Relaxed structures: CoSi2

In CoSi2, every Co atom was replaced by Ni or Ru. Each began in the structure of CoSi2, and the atoms and the lattice relaxed within its symmetry.

RuSi2 (Fm-3m), unstable to distortion according to a learned potential, relaxed in PBE (GPAW):
{"group": "Fm-3m", "cell": {"a": 5.686}, "sites": [["Ru", "4a", 0, 0, 0], ["Si", "8c", 0.25, 0.25, 0.25]]}

RuSi2 (Fm-3m), held on the lattice of CoSi2, relaxed in PBE (GPAW):
{"group": "Fm-3m", "cell": {"a": 5.372}, "sites": [["Ru", "4a", 0, 0, 0], ["Si", "8c", 0.25, 0.25, 0.25]]}
